Relaxed structures: AlB5N5As

In AlB5N5As, a fraction x of the Al atoms was replaced by Ga. Every composition used one cell of 24 atoms with 2 of these sites, and the atoms and the lattice relaxed.

AlB5N5As (P1), relaxed in r2SCAN+D3(BJ):
24
Lattice="-5.0393 0.0001 -0.0004 -1.2597 -6.5456 -0.0357 1.2606 -0.1518 8.9876" pbc="T T T"
N -3.78 -4.82 1.218
N -1.26 -4.82 1.219
Al -2.521 -0.117 1.221
Al -0.001 -0.117 1.221
B -5.04 -4.227 1.562
B -2.52 -4.227 1.562
N -5.04 -2.993 2.361
N -2.52 -2.993 2.361
B -3.78 -2.404 2.715
B -1.26 -2.404 2.716
As -3.78 -0.529 3.539
As -1.261 -0.529 3.539
B -3.778 -4.544 6.848
B -1.258 -4.544 6.848
N -2.518 -3.818 6.838
N 0.002 -3.818 6.838
N -3.778 -6 6.852
N -1.258 -6 6.852
B -2.518 -2.367 6.854
B 0.001 -2.367 6.855
N -3.778 -1.638 6.864
N -1.258 -1.638 6.864
B -3.778 -0.181 6.871
B -1.258 -0.181 6.871

AlB5N5As (started in P1), relaxed in PBE+D3(BJ) (doubtful: it relaxed to a cell whose proportions differ from the given one's by over 8%):
{"group": "Cm", "cell": {"a": 13.124, "b": 2.527, "c": 10.954, "beta": 125.84}, "sites": [["Al", "2a", 0.4251, 0.5, 0.868], ["As", "2a", 0.2674, 0, 0.6033], ["B", "2a", 0.0919, 0.5, 0.8255], ["B", "2a", 0.1112, 0, 0.2337], ["B", "2a", 0.1715, 0, 0.699], ["B", "2a", 0.2779, 0.5, 0.2337], ["B", "2a", 0.4444, 0, 0.2342], ["N", "2a", 0.0642, 0, 0.8627], ["N", "2a", 0.1456, 0.5, 0.7389], ["N", "2a", 0.1661, 0.5, 0.2324], ["N", "2a", 0.3342, 0, 0.2354], ["N", "2a", 0.4997, 0.5, 0.2333]]}

AlB5N5As (P1), relaxed in r2SCAN+D3(BJ)-ATM:
24
Lattice="-5.041 0.0001 -0.0013 -1.2601 -6.5482 -0.0429 1.2625 -0.1425 9.0657" pbc="T T T"
N -3.78 -4.828 1.23
N -1.26 -4.829 1.231
Al -2.521 -0.123 1.241
Al 0 -0.123 1.242
B -5.041 -4.235 1.572
B -2.52 -4.235 1.573
N -5.041 -3 2.372
N -2.52 -3 2.372
B -3.781 -2.413 2.728
B -1.26 -2.413 2.729
As -3.781 -0.541 3.56
As -1.261 -0.541 3.56
N -3.778 -5.986 6.904
N -1.258 -5.986 6.904
B -3.778 -4.53 6.903
B -1.258 -4.53 6.904
N -2.518 -3.803 6.895
N 0.002 -3.803 6.896
B -2.518 -2.351 6.912
B 0.002 -2.351 6.912
N -3.778 -1.622 6.922
N -1.258 -1.622 6.922
B -3.778 -0.164 6.93
B -1.258 -0.164 6.93

AlGaB10N10As2 (P1), relaxed in PBE+D3(BJ) (doubtful: it relaxed to a cell whose proportions differ from the given one's by over 8%):
24
Lattice="-5.0481 0.0001 -0.0066 -1.2619 -6.5652 -0.0274 1.2741 -0.165 8.9243" pbc="T T T"
Ga 0 -0.162 0.977
N -3.784 -4.805 1.225
N -1.262 -4.787 1.209
Al -2.521 -0.071 1.323
B -5.054 -4.212 1.57
B -2.517 -4.205 1.564
N -5.049 -2.98 2.38
N -2.524 -2.956 2.36
B -3.791 -2.373 2.721
B -1.259 -2.372 2.725
As -3.841 -0.49 3.551
As -1.211 -0.49 3.558
N -3.774 -6.061 6.798
N -1.25 -6.061 6.806
B -3.774 -4.601 6.791
B -1.25 -4.601 6.797
N -2.512 -3.873 6.783
N 0.012 -3.873 6.782
B -2.512 -2.418 6.795
B 0.012 -2.419 6.799
N -3.774 -1.687 6.788
N -1.25 -1.686 6.82
B -3.774 -0.226 6.803
B -1.25 -0.224 6.816

AlGaB10N10As2 (P1), relaxed in r2SCAN+D3(BJ)-ATM:
24
Lattice="-5.0349 0.0004 -0.0232 -1.2583 -6.551 -0.0449 1.2999 -0.1473 9.089" pbc="T T T"
Ga 0.013 -0.147 1.018
N -3.762 -4.797 1.229
N -1.246 -4.778 1.218
Al -2.502 -0.056 1.395
B -5.03 -4.21 1.573
B -2.499 -4.203 1.577
N -5.027 -2.999 2.403
N -2.509 -2.973 2.393
B -3.774 -2.399 2.75
B -1.247 -2.398 2.764
As -3.848 -0.517 3.563
As -1.181 -0.517 3.581
N -3.744 -6.018 6.894
N -1.227 -6.018 6.91
B -3.745 -4.561 6.891
B -1.227 -4.561 6.906
N -2.485 -3.834 6.89
N 0.032 -3.834 6.897
B -2.486 -2.382 6.903
B 0.032 -2.382 6.915
N -3.744 -1.652 6.892
N -1.227 -1.651 6.932
B -3.744 -0.194 6.912
B -1.227 -0.193 6.933

GaB5N5As (P1), relaxed in r2SCAN+D3(BJ):
24
Lattice="-5.0204 -0.0001 0.006 -1.2553 -6.5514 -0.0716 1.2443 -0.0993 8.9607" pbc="T T T"
Ga -2.517 -0.215 1.104
Ga -0.007 -0.215 1.101
N -3.772 -4.872 1.228
N -1.262 -4.872 1.225
B -5.027 -4.305 1.602
B -2.517 -4.305 1.599
N -5.026 -3.096 2.442
N -2.516 -3.096 2.439
B -3.77 -2.502 2.785
B -1.26 -2.502 2.782
As -3.77 -0.593 3.539
As -1.259 -0.593 3.536
B -5.026 -6.599 6.749
B -2.515 -6.599 6.746
N -3.77 -5.872 6.767
N -1.26 -5.872 6.764
B -3.77 -4.417 6.782
B -1.26 -4.417 6.779
N -2.515 -3.688 6.778
N -0.005 -3.688 6.775
B -2.515 -2.238 6.8
B -0.005 -2.238 6.797
N -3.77 -1.506 6.812
N -1.26 -1.506 6.809

GaB5N5As (P1), relaxed in PBE+D3(BJ) (doubtful: it relaxed to a cell whose proportions differ from the given one's by over 8%):
24
Lattice="-5.0383 -0.0002 0.0078 -1.2598 -6.5675 -0.0875 1.2454 -0.0765 8.8957" pbc="T T T"
Ga -2.527 -0.222 1.07
Ga -0.008 -0.222 1.067
N -3.787 -4.877 1.215
N -1.268 -4.877 1.211
B -5.046 -4.308 1.59
B -2.527 -4.307 1.586
N -5.045 -3.087 2.423
N -2.525 -3.087 2.419
B -3.784 -2.487 2.768
B -1.265 -2.487 2.764
As -3.783 -0.579 3.547
As -1.264 -0.579 3.543
B -5.046 -6.603 6.678
B -2.527 -6.603 6.674
N -3.786 -5.874 6.697
N -1.267 -5.874 6.693
B -3.786 -4.415 6.716
B -1.267 -4.415 6.712
N -2.527 -3.685 6.715
N -0.008 -3.685 6.711
B -2.527 -2.232 6.743
B -0.008 -2.232 6.739
N -3.786 -1.498 6.758
N -1.267 -1.498 6.754

GaB5N5As (P1), relaxed in r2SCAN+D3(BJ)-ATM:
24
Lattice="-5.0218 -0.0001 0.0055 -1.2556 -6.5545 -0.066 1.2455 -0.1081 9.0374" pbc="T T T"
Ga -2.517 -0.221 1.12
Ga -0.006 -0.221 1.117
N -3.772 -4.881 1.248
N -1.262 -4.881 1.245
B -5.027 -4.313 1.62
B -2.517 -4.313 1.617
N -5.027 -3.104 2.459
N -2.516 -3.104 2.456
B -3.771 -2.509 2.803
B -1.26 -2.509 2.8
As -3.77 -0.601 3.559
As -1.259 -0.601 3.557
B -5.027 -6.605 6.815
B -2.516 -6.605 6.812
N -3.771 -5.878 6.833
N -1.26 -5.878 6.83
B -3.771 -4.421 6.846
B -1.26 -4.421 6.843
N -2.516 -3.692 6.842
N -0.005 -3.692 6.84
B -2.516 -2.241 6.862
B -0.005 -2.241 6.859
N -3.771 -1.509 6.872
N -1.26 -1.509 6.869
